HfPd2Zn (P63/mmc)

HfPd2Zn was built from HfPd2Al (P63/mmc) by replacing Al by Zn.

The geometry is from r2SCAN (our DFT code, 500 eV cutoff) under symmetry constraints. Values from PBEsol (our DFT code) follow a separate relaxation.

Computing times, on virtual CPUs of a shared AMD EPYC server
Method | k-points | One run
r2SCAN (our DFT code) | 10×10×4 | 41 s on 1 CPU
PBEsol (our DFT code) | 10×10×4 | 26 s on 1 CPU
LAK (VASP) | 10×10×4 | not given
HSE06 (our DFT code) | 8×8×3 | 32 s on 6 CPUs
HISS (our DFT code) | 8×8×3 | 33 s on 6 CPUs
One run is the wall time to compute the 8-atom cell from scratch, at fixed geometry with those k-points, plus any analysis of its bands, orbitals and charges, which differs between methods.

The resistivity is only the part that phonons cause in a perfect, ordered crystal, by the Boltzmann equation with harmonic phonons and no thermal expansion. In tests, half of 74 compounds measured 1.1 to 2 times r2SCAN's value, or 1.2 to 2.1 times PBEsol's, in part from their defects. A quarter measured more, carbides often several times as much, and a few about a third less than was computed. Spin-orbit coupling is left out, and can matter with Hf: in tests with Ta, W, Re, Ir and Pt, leaving it out put the resistivity 4 to 36% low. The mean over directions is the inverse of the mean conductivity, and is near a polycrystal's value.

The crystal is hexagonal (P63/mmc). Its primitive cell in fractional coordinates:
a, b, c = 4.259, 4.259, 8.509 Å; α, β, γ = 90°, 90°, 120°
Zn 0 0 0
Zn 0 0 0.5
Pd 0.3333 0.6667 0.5885
Pd 0.6667 0.3333 0.4115
Pd 0.6667 0.3333 0.0885
Pd 0.3333 0.6667 0.9115
Hf 0.3333 0.6667 0.25
Hf 0.6667 0.3333 0.75

Property | Method and value
Formation energy (eV/atom) | r2SCAN gives −0.663, PBEsol gives −0.645
Volume per atom (Å³) | r2SCAN gives 16.71, PBEsol gives 16.42
Resistivity from phonons at 300 K (mean over directions), in μΩ cm | r2SCAN gives 17.9, PBEsol gives 18.1
Bulk modulus (GPa) | PBEsol gives 165

It has no band gap in r2SCAN. It has none in HSE06 or HISS either. GAM in the program VASP disagrees on the formation energy, giving −0.347 eV/atom.

At 0 K, r2SCAN finds no imaginary vibration in a supercell of 256 atoms.